Crystal record: CrTa2VO8 (Cmmm)

The starting structure is that of VNbO4 (Cm), with the V on one of its sites replaced by Cr, and Nb replaced by Ta.

VASP relaxed the atoms and the lattice in PBE+U, with PBE PAW potentials (O, V_pv, Cr_pv, Ta_pv), a 520 eV cutoff, Gaussian smearing of 0.05 eV, U = 3.25 eV on V d, U = 3.7 eV on Cr d and 5×4×3 k-points along the computed cell's own vectors. r2SCAN was run once at that geometry, with no U, from the same starting spins. Its potential for Cr has the 3p shell in the core. The spins are collinear and spin–orbit coupling is left out, so no moment has an orbital part. An atom's moment is the part within a sphere round it, so the atoms' moments needn't add up to the cell's. In a test, such moments on V to Ni lay typically 0.2 to 0.4 μB from measured ordered moments. In a test, a search of spin orders like the one below ended with antiparallel spins for three in four known antiferromagnets, and with parallel ones for seven in eight ferromagnets.

Computing times, on virtual CPUs of a shared Intel Xeon server
Method | k-points | Work | Runs | Total CPU time
PBE+U (VASP) | 5×4×3 | 1 cell of 24 atoms, relaxed | 10 | 6.5 h
r2SCAN (VASP) | 5×4×3 | 1 cell of 24 atoms, fixed geometry | 1 | 78 min
A total includes any relaxation, mostly from another method's geometry, and further runs for band edges, spin states, other properties or references, whose cells and meshes can differ.

The PBE+U formation energy is against the pure elements, each relaxed by the same method but with no U on V or Cr. It includes the fitted corrections of Wang et al. (2021) that the Materials Project uses: −0.687 eV for each O, −1.700 eV for each V and −1.999 eV for each Cr. In a test on known compounds, such values lay typically 0.05 eV per atom from measured enthalpies, and over 0.18 in one case of ten. It doesn't show whether the crystal is stable against other compounds.

The crystal is orthorhombic (Cmmm). Its 24-atom cell in POSCAR format:
CrTa2VO8
1.0
-3.2894 3.3572 0
0 0 -6.2001
-6.5788 -6.7143 0
O V Cr Ta
16 2 2 4
Direct
0.1997 0.505 0.5998
0.1997 0.9994 0.5998
0.8003 0.9994 0.9002
0.8003 0.505 0.9002
0.6923 0.2522 0.6539
0.6933 0.7522 0.6533
0.3077 0.2522 0.8461
0.3067 0.7522 0.8467
0.1997 0.505 0.0998
0.1997 0.9994 0.0998
0.8003 0.9994 0.4002
0.8003 0.505 0.4002
0.6923 0.2522 0.1539
0.6933 0.7522 0.1533
0.3077 0.2522 0.3461
0.3067 0.7522 0.3467
0 0.2522 0
0 0.2522 0.5
0 0.7522 0
0 0.7522 0.5
0.5 0.5034 0.75
0.5 0.001 0.75
0.5 0.5034 0.25
0.5 0.001 0.25

Spin moments in μB, in the same order of atoms:
PBE+U: 0.02 0.02 −0.02 −0.02 0.01 0.01 −0.01 −0.01 −0.02 −0.02 0.02 0.02 −0.01 −0.01 0.01 0.01 1.89 −1.89 2.94 −2.94 0.00 0.00 0.00 0.00
r2SCAN: 0.01 0.01 −0.01 −0.01 0.01 0.01 −0.01 −0.01 −0.01 −0.01 0.01 0.01 −0.01 −0.01 0.01 0.01 1.82 −1.82 2.89 −2.89 0.00 0.00 0.00 0.00

Net spin moment of the 24-atom cell: PBE+U gives 0.00 μB, r2SCAN gives 0.00 μB
Formation energy: PBE+U gives −2.971 eV/atom
Volume: PBE+U gives 11.41 Å³ per atom

In PBE+U the state given has antiparallel spins that cancel, and a gap at the computed k-points. Its spins started with sizes of 3 μB on V and 4 μB on Cr. The cell was doubled to hold this order. The crystal was first relaxed from a start with parallel spins, and two other patterns of signs were then tried at that geometry. The lower lay 4 meV per atom of Cr or V below the first state, so it was relaxed in its turn and is the one given. The first had parallel spins, with a net moment of 10.00 μB for this cell. So small a difference leaves the true order open. The relaxation kept the symmetry of the atoms and their starting spins. Any distortions of under 0.02 Å were then averaged out. The crystal started in the space group Cmm2 and ended in Cmmm. That change may belong to this one state at 0 K, and need not be seen in a sample.